Computed properties of RuCo5Cu (P-6m2)

The starting structure is that of Co (P6_3/mmc), with 1/7 of the Co replaced by Ru and 1/7 of the Co replaced by Cu in one ordered arrangement.

How was it computed?
Structure relaxed by PBE in the program VASP. Relaxed separately: the machine-learned potential SevenNet-l3i5.

Computing times, on virtual CPUs of a shared server
Method | k-points | One run
PBE (VASP) | 13×13×1 | 5.7 min on 12 CPUs
SevenNet-l3i5 | n/a | 1.5 s on 1 CPU
One run is the wall time to compute the 14-atom cell from scratch, at fixed geometry with those k-points, plus any analysis of its bands, orbitals and charges, which differs between methods.

The density of states is a broadened average over interpolated bands, and can be 20% or more from the value at the Fermi level itself. The spins were started parallel, and another order may lie lower.

Where are the atoms?
The crystal is hexagonal, P-6m2 (No. 187), with a = 2.556 Å, c = 28.539 Å. Its sites are Co 2h (1/3, 2/3, 0.0684), 1e (2/3, 1/3, 0), 2h (1/3, 2/3, 0.2159), 2i (2/3, 1/3, 0.2837), 2h (1/3, 2/3, 0.3536), 1d (1/3, 2/3, 1/2); Cu 2i (2/3, 1/3, 0.1421); Ru 2i (2/3, 1/3, 0.4269).

What is known of its stability?
At 0 K, SevenNet-l3i5 finds no imaginary vibration at the zone centre. In PBE it is unstable against its elements.

What does the calculation predict?
Formation energy (eV/atom): PBE gives 0.108, SevenNet-l3i5 gives 0.063
Spin moment per atom (μB): PBE gives 1.05
Volume per atom (Å³): PBE gives 11.53, SevenNet-l3i5 gives 11.67
Bulk modulus (GPa): SevenNet-l3i5 gives 197
Density of states within 0.4 eV of E_F (states/eV per atom): PBE gives 1.07

It has no band gap in PBE, and the states at the Fermi level are mainly Co d.